Relaxed structures: Sc2Te

In Sc2Te, one Sc atom in 20 (5-fold site) was replaced by Y, In or W. All runs used one cell of 30 atoms, in which the atoms and the lattice relaxed.

Y substituting for Sc (5-fold site) in Sc2Te (I4/mmm), 1 in 20, relaxed in r2SCAN:
{"group": "I4", "cell": {"a": 9.217, "c": 16.183}, "sites": [["Sc", "2a", 0, 0, 0.4199], ["Sc", "4b", 0, 0.5, 0.0983], ["Sc", "8c", 0.0991, 0.7991, 0.1005], ["Sc", "8c", 0.0999, 0.3005, 0.9205], ["Sc", "8c", 0.1005, 0.7992, 0.5993], ["Sc", "8c", 0.1027, 0.299, 0.2802], ["Te", "2a", 0, 0, 0.2377], ["Te", "2a", 0, 0, 0.9668], ["Te", "8c", 0.1003, 0.2997, 0.462], ["Te", "8c", 0.101, 0.3059, 0.737], ["Y", "2a", 0, 0, 0.7811]]}

Y substituting for Sc (5-fold site) in Sc2Te (I4/mmm), 1 in 20, relaxed in PBEsol:
{"group": "I4", "cell": {"a": 9.105, "c": 16.007}, "sites": [["Sc", "2a", 0, 0, 0.4201], ["Sc", "4b", 0, 0.5, 0.0983], ["Sc", "8c", 0.0991, 0.7993, 0.1004], ["Sc", "8c", 0.0998, 0.3005, 0.9206], ["Sc", "8c", 0.1005, 0.7993, 0.5995], ["Sc", "8c", 0.1029, 0.2989, 0.28], ["Te", "2a", 0, 0, 0.2376], ["Te", "2a", 0, 0, 0.9667], ["Te", "8c", 0.1004, 0.2996, 0.4622], ["Te", "8c", 0.1009, 0.3062, 0.7369], ["Y", "2a", 0, 0, 0.7808]]}

In substituting for Sc (5-fold site) in Sc2Te (I4/mmm), 1 in 20, relaxed in r2SCAN:
{"group": "I4", "cell": {"a": 9.334, "c": 15.933}, "sites": [["In", "2a", 0, 0, 0.772], ["Sc", "2a", 0, 0, 0.4231], ["Sc", "4b", 0, 0.5, 0.0967], ["Sc", "8c", 0.1, 0.2997, 0.9215], ["Sc", "8c", 0.1008, 0.7991, 0.6012], ["Sc", "8c", 0.1012, 0.7966, 0.1003], ["Sc", "8c", 0.1075, 0.2971, 0.2781], ["Te", "2a", 0, 0, 0.2382], ["Te", "2a", 0, 0, 0.9728], ["Te", "8c", 0.0999, 0.299, 0.4612], ["Te", "8c", 0.1029, 0.3165, 0.7379]]}

In substituting for Sc (5-fold site) in Sc2Te (I4/mmm), 1 in 20, relaxed in PBEsol:
{"group": "I4", "cell": {"a": 9.212, "c": 15.781}, "sites": [["In", "2a", 0, 0, 0.7726], ["Sc", "2a", 0, 0, 0.4228], ["Sc", "4b", 0, 0.5, 0.0966], ["Sc", "8c", 0.0995, 0.2996, 0.9212], ["Sc", "8c", 0.1009, 0.7994, 0.6017], ["Sc", "8c", 0.1012, 0.7972, 0.1001], ["Sc", "8c", 0.1075, 0.2964, 0.2784], ["Te", "2a", 0, 0, 0.2378], ["Te", "2a", 0, 0, 0.972], ["Te", "8c", 0.0997, 0.2987, 0.4616], ["Te", "8c", 0.1026, 0.3172, 0.7375]]}

W substituting for Sc (5-fold site) in Sc2Te (I4/mmm), 1 in 20, relaxed in r2SCAN:
{"group": "I4", "cell": {"a": 9.266, "c": 15.817}, "sites": [["Sc", "2a", 0, 0, 0.4214], ["Sc", "4b", 0, 0.5, 0.1031], ["Sc", "8c", 0.0997, 0.803, 0.6051], ["Sc", "8c", 0.0999, 0.7988, 0.1015], ["Sc", "8c", 0.1017, 0.3021, 0.9235], ["Sc", "8c", 0.102, 0.3008, 0.2778], ["Te", "2a", 0, 0, 0.2392], ["Te", "2a", 0, 0, 0.9584], ["Te", "8c", 0.1004, 0.3002, 0.7407], ["Te", "8c", 0.1006, 0.2996, 0.4627], ["W", "2a", 0, 0, 0.7297]]}

W substituting for Sc (5-fold site) in Sc2Te (I4/mmm), 1 in 20, relaxed in PBEsol:
{"group": "I4", "cell": {"a": 9.137, "c": 15.636}, "sites": [["Sc", "2a", 0, 0, 0.4216], ["Sc", "4b", 0, 0.5, 0.1031], ["Sc", "8c", 0.0993, 0.8035, 0.6049], ["Sc", "8c", 0.1008, 0.7997, 0.1007], ["Sc", "8c", 0.1014, 0.3005, 0.9229], ["Sc", "8c", 0.1018, 0.3012, 0.278], ["Te", "2a", 0, 0, 0.2389], ["Te", "2a", 0, 0, 0.9565], ["Te", "8c", 0.0998, 0.2995, 0.4629], ["Te", "8c", 0.1008, 0.3004, 0.74], ["W", "2a", 0, 0, 0.7391]]}
